Relaxed structures: RuCo2Al

Films of RuCo2Al with (110) faces were cut to different thicknesses. Each has the bulk's composition, and bare surfaces. The in-plane lattice was held at the bulk's, and all atoms relaxed.

RuCo2Al (Fm-3m), spin-polarized, relaxed in r2SCAN:
{"group": "Fm-3m", "cell": {"a": 5.825}, "sites": [["Al", "4a", 0, 0, 0], ["Co", "8c", 0.25, 0.25, 0.25], ["Ru", "4b", 0, 0, 0.5]]}

The (110) surface of RuCo2Al (Fm-3m), 4.1 Å film, spin-polarized, relaxed in PBEsol:
8
Lattice="4.0831 0 0 0 5.7743 0 0 0 15.0415" pbc="T T F"
Al 2.042 2.887 6.37
Co 0 1.316 6.578
Co 0 4.458 6.578
Ru 2.042 0 6.695
Ru 0 2.887 8.346
Co 2.042 1.571 8.464
Co 2.042 4.203 8.464
Al 0 0 8.671

The (110) surface of RuCo2Al (Fm-3m), 4.1 Å film, spin-polarized, relaxed in r2SCAN (doubtful):
8
Lattice="4.1191 0 0 0 5.8253 0 0 0 15.0415" pbc="T T F"
Co 0 1.392 6.438
Co 0 4.433 6.438
Al 2.06 2.913 6.489
Ru 2.06 0 6.71
Ru 0 2.913 8.331
Al 0 0 8.553
Co 2.06 1.52 8.604
Co 2.06 4.305 8.604

The (110) surface of RuCo2Al (Fm-3m), 6.1 Å film, spin-polarized, relaxed in PBEsol:
12
Lattice="4.0831 0 0 0 5.7743 0 0 0 17.0831" pbc="T T F"
Al 2.042 2.887 6.423
Ru 2.042 0 6.552
Co 0 1.391 6.6
Co 0 4.383 6.6
Al 0 0 8.542
Co 2.042 1.461 8.542
Ru 0 2.887 8.542
Co 2.042 4.314 8.542
Ru 2.042 0 10.531
Co 0 1.391 10.483
Co 0 4.383 10.483
Al 2.042 2.887 10.66

The (110) surface of RuCo2Al (Fm-3m), 6.1 Å film, spin-polarized, relaxed in r2SCAN (doubtful):
12
Lattice="4.1191 0 0 0 5.8253 0 0 0 17.0831" pbc="T T F"
Al 2.06 2.913 6.448
Co 0 1.45 6.499
Co 0 4.375 6.499
Ru 2.06 0 6.558
Al 0 0 8.542
Co 2.06 1.457 8.542
Ru 0 2.913 8.542
Co 2.06 4.368 8.542
Ru 2.06 0 10.525
Co 0 1.45 10.584
Al 2.06 2.913 10.635
Co 0 4.375 10.584

The (110) surface of RuCo2Al (Fm-3m), 8.2 Å film, spin-polarized, relaxed in PBEsol:
16
Lattice="4.0831 0 0 0 5.7743 0 0 0 19.1246" pbc="T T F"
Al 2.042 2.887 6.436
Ru 2.042 0 6.544
Co 0 1.36 6.605
Co 0 4.414 6.605
Co 2.042 1.437 8.542
Ru 0 2.887 8.47
Co 2.042 4.337 8.542
Al 0 0 8.596
Al 2.042 2.887 10.529
Co 0 1.45 10.582
Co 0 4.324 10.582
Ru 2.042 0 10.654
Co 2.042 1.527 12.52
Co 2.042 4.248 12.52
Ru 0 2.887 12.58
Al 0 0 12.688

The (110) surface of RuCo2Al (Fm-3m), 8.2 Å film, spin-polarized, relaxed in r2SCAN (doubtful):
16
Lattice="4.1191 0 0 0 5.8253 0 0 0 19.1246" pbc="T T F"
Co 0 1.438 6.487
Al 2.06 2.913 6.458
Co 0 4.387 6.487
Ru 2.06 0 6.571
Al 0 0 8.532
Co 2.06 1.458 8.549
Ru 0 2.913 8.476
Co 2.06 4.367 8.549
Ru 2.06 0 10.648
Co 0 1.455 10.575
Al 2.06 2.913 10.593
Co 0 4.371 10.575
Co 2.06 1.474 12.638
Ru 0 2.913 12.554
Co 2.06 4.351 12.638
Al 0 0 12.667
